Crystal record: Sn2S2SeTe (Pm)

This crystal was derived from Pt2S2SeTe (Pm; itself made from PtSSe by substitution) by replacing Pt by Sn.

How was it computed?
PBEsol: plane-wave DFT (GPAW), gave the structure
SevenNet-l3i5: machine-learned potential, relaxed for itself

Computing times, on virtual CPUs of a shared server
Method | k-points | One run
PBEsol (GPAW) | 8×10×6 | 5.1 min on 4 CPUs
LAK (VASP) | 8×10×6 | not given
SevenNet-l3i5 | n/a | under 1 s on 1 CPU
One run is the wall time to compute the 6-atom cell from scratch, at fixed geometry with those k-points, plus any analysis of its bands, orbitals and charges, which differs between methods.

The cell's proportions changed by 31% as it relaxed. The formation energy's elemental references include the S8 molecule.

Where are the atoms?
data_Sn2S2SeTe
_symmetry_space_group_name_H-M 'Pm'
_symmetry_Int_Tables_number 6
_cell_length_a 6.204
_cell_length_b 3.754
_cell_length_c 6.606
_cell_angle_alpha 90
_cell_angle_beta 90.04
_cell_angle_gamma 90
loop_
_atom_site_label
_atom_site_fract_x
_atom_site_fract_y
_atom_site_fract_z
S1 0.7545 0.5 0.1692
S2 0.7478 0 0.6614
Se1 0.2427 0.5 0.5069
Te1 0.2852 0 0.9986
Sn1 0.9921 0 0.3351
Sn2 0.9776 0.5 0.8287

What does the calculation predict?
Formation energy (eV/atom): PBEsol gives −0.290, SevenNet-l3i5 gives −0.293
Volume per atom (Å³): PBEsol gives 25.64, SevenNet-l3i5 gives 30.04
Bulk modulus (GPa): SevenNet-l3i5 gives 17

It has no band gap in PBEsol.

What is known of its stability?
At 0 K, SevenNet-l3i5 finds no imaginary vibration in a supercell of 24 atoms.